Relaxed structures: RbTlS2

In RbTlS2, every Rb atom was replaced by Na or K. Each began in the structure of RbTlS2, and the atoms and the lattice relaxed within its symmetry.

RbTlS2 (P-6m2), relaxed in PBEsol (Quantum ESPRESSO):
{"group": "P-6m2", "cell": {"a": 5.053, "c": 5.554}, "sites": [["Rb", "1a", 0, 0, 0], ["S", "2i", "2/3", "1/3", 0.3105], ["Tl", "1d", "1/3", "2/3", 0.5]]}

RbTlS2 (P-6m2), relaxed in r2SCAN (VASP):
{"group": "P-6m2", "cell": {"a": 5.136, "c": 5.665}, "sites": [["Rb", "1a", 0, 0, 0], ["S", "2i", "2/3", "1/3", 0.3146], ["Tl", "1d", "1/3", "2/3", 0.5]]}

RbTlS2 (P-6m2), relaxed in PBEsol+D3(BJ) (GPAW):
{"group": "P-6m2", "cell": {"a": 4.982, "c": 5.34}, "sites": [["Rb", "1a", 0, 0, 0], ["S", "2i", "2/3", "1/3", 0.3031], ["Tl", "1d", "1/3", "2/3", 0.5]]}

RbTlS2 (P-6m2), relaxed in SCAN+rVV10 (VASP):
{"group": "P-6m2", "cell": {"a": 5.096, "c": 5.551}, "sites": [["Rb", "1a", 0, 0, 0], ["S", "2i", "2/3", "1/3", 0.3109], ["Tl", "1d", "1/3", "2/3", 0.5]]}

RbTlS2 (P-6m2), relaxed in TPSSh (VASP):
{"group": "P-6m2", "cell": {"a": 5.151, "c": 5.804}, "sites": [["Rb", "1a", 0, 0, 0], ["S", "2i", "2/3", "1/3", 0.3183], ["Tl", "1d", "1/3", "2/3", 0.5]]}

NaTlS2 (P-6m2), unstable to distortion according to a learned potential, relaxed in HSE06 (VASP):
{"group": "P-6m2", "cell": {"a": 4.955, "c": 5.223}, "sites": [["Na", "1a", 0, 0, 0], ["S", "2i", "2/3", "1/3", 0.2986], ["Tl", "1d", "1/3", "2/3", 0.5]]}

NaTlS2 (P-6m2), unstable to distortion according to a learned potential, relaxed in PBEsol (Quantum ESPRESSO):
{"group": "P-6m2", "cell": {"a": 4.87, "c": 5.069}, "sites": [["Na", "1a", 0, 0, 0], ["S", "2i", "2/3", "1/3", 0.2898], ["Tl", "1d", "1/3", "2/3", 0.5]]}

NaTlS2 (P-6m2), unstable to distortion according to a learned potential, relaxed in r2SCAN (VASP):
{"group": "P-6m2", "cell": {"a": 4.941, "c": 5.19}, "sites": [["Na", "1a", 0, 0, 0], ["S", "2i", "2/3", "1/3", 0.2959], ["Tl", "1d", "1/3", "2/3", 0.5]]}

NaTlS2 (P-6m2), unstable to distortion according to a learned potential, relaxed in PBEsol+D3(BJ) (GPAW):
{"group": "P-6m2", "cell": {"a": 4.781, "c": 4.941}, "sites": [["Na", "1a", 0, 0, 0], ["S", "2i", "2/3", "1/3", 0.284], ["Tl", "1d", "1/3", "2/3", 0.5]]}

NaTlS2 (P-6m2), unstable to distortion according to a learned potential, relaxed in SCAN+rVV10 (VASP):
{"group": "P-6m2", "cell": {"a": 4.898, "c": 5.132}, "sites": [["Na", "1a", 0, 0, 0], ["S", "2i", "2/3", "1/3", 0.2934], ["Tl", "1d", "1/3", "2/3", 0.5]]}

NaTlS2 (P-6m2), unstable to distortion according to a learned potential, relaxed in TPSSh (VASP):
{"group": "P-6m2", "cell": {"a": 4.958, "c": 5.214}, "sites": [["Na", "1a", 0, 0, 0], ["S", "2i", "2/3", "1/3", 0.2961], ["Tl", "1d", "1/3", "2/3", 0.5]]}

KTlS2 (P-6m2), relaxed in PBEsol (Quantum ESPRESSO):
{"group": "P-6m2", "cell": {"a": 4.992, "c": 5.315}, "sites": [["K", "1a", 0, 0, 0], ["S", "2i", "2/3", "1/3", 0.3012], ["Tl", "1d", "1/3", "2/3", 0.5]]}

KTlS2 (P-6m2), relaxed in r2SCAN (VASP):
{"group": "P-6m2", "cell": {"a": 5.073, "c": 5.454}, "sites": [["K", "1a", 0, 0, 0], ["S", "2i", "2/3", "1/3", 0.3068], ["Tl", "1d", "1/3", "2/3", 0.5]]}

KTlS2 (P-6m2), relaxed in PBEsol+D3(BJ) (GPAW):
{"group": "P-6m2", "cell": {"a": 4.916, "c": 5.149}, "sites": [["K", "1a", 0, 0, 0], ["S", "2i", "2/3", "1/3", 0.2948], ["Tl", "1d", "1/3", "2/3", 0.5]]}

KTlS2 (P-6m2), relaxed in SCAN+rVV10 (VASP):
{"group": "P-6m2", "cell": {"a": 5.027, "c": 5.365}, "sites": [["K", "1a", 0, 0, 0], ["S", "2i", "2/3", "1/3", 0.3039], ["Tl", "1d", "1/3", "2/3", 0.5]]}

KTlS2 (P-6m2), relaxed in TPSSh (VASP):
{"group": "P-6m2", "cell": {"a": 5.095, "c": 5.552}, "sites": [["K", "1a", 0, 0, 0], ["S", "2i", "2/3", "1/3", 0.3095], ["Tl", "1d", "1/3", "2/3", 0.5]]}

KTlS2 (P-6m2), held on the lattice of RbTlS2, relaxed in HSE06 (VASP):
{"group": "P-6m2", "cell": {"a": 5.144, "c": 5.778}, "sites": [["K", "1a", 0, 0, 0], ["S", "2i", "2/3", "1/3", 0.3184], ["Tl", "1d", "1/3", "2/3", 0.5]]}

KTlS2 (P-6m2), held on the lattice of RbTlS2, relaxed in PBEsol (Quantum ESPRESSO):
{"group": "P-6m2", "cell": {"a": 5.053, "c": 5.554}, "sites": [["K", "1a", 0, 0, 0], ["S", "2i", "2/3", "1/3", 0.3096], ["Tl", "1d", "1/3", "2/3", 0.5]]}

KTlS2 (P-6m2), held on the lattice of RbTlS2, relaxed in r2SCAN (VASP):
{"group": "P-6m2", "cell": {"a": 5.136, "c": 5.665}, "sites": [["K", "1a", 0, 0, 0], ["S", "2i", "2/3", "1/3", 0.3137], ["Tl", "1d", "1/3", "2/3", 0.5]]}

KTlS2 (P-6m2), held on the lattice of RbTlS2, relaxed in PBEsol+D3(BJ) (GPAW):
{"group": "P-6m2", "cell": {"a": 4.982, "c": 5.341}, "sites": [["K", "1a", 0, 0, 0], ["S", "2i", "2/3", "1/3", 0.3019], ["Tl", "1d", "1/3", "2/3", 0.5]]}

KTlS2 (P-6m2), held on the lattice of RbTlS2, relaxed in SCAN+rVV10 (VASP):
{"group": "P-6m2", "cell": {"a": 5.096, "c": 5.55}, "sites": [["K", "1a", 0, 0, 0], ["S", "2i", "2/3", "1/3", 0.3097], ["Tl", "1d", "1/3", "2/3", 0.5]]}

KTlS2 (P-6m2), held on the lattice of RbTlS2, relaxed in TPSSh (VASP):
{"group": "P-6m2", "cell": {"a": 5.15, "c": 5.804}, "sites": [["K", "1a", 0, 0, 0], ["S", "2i", "2/3", "1/3", 0.3176], ["Tl", "1d", "1/3", "2/3", 0.5]]}
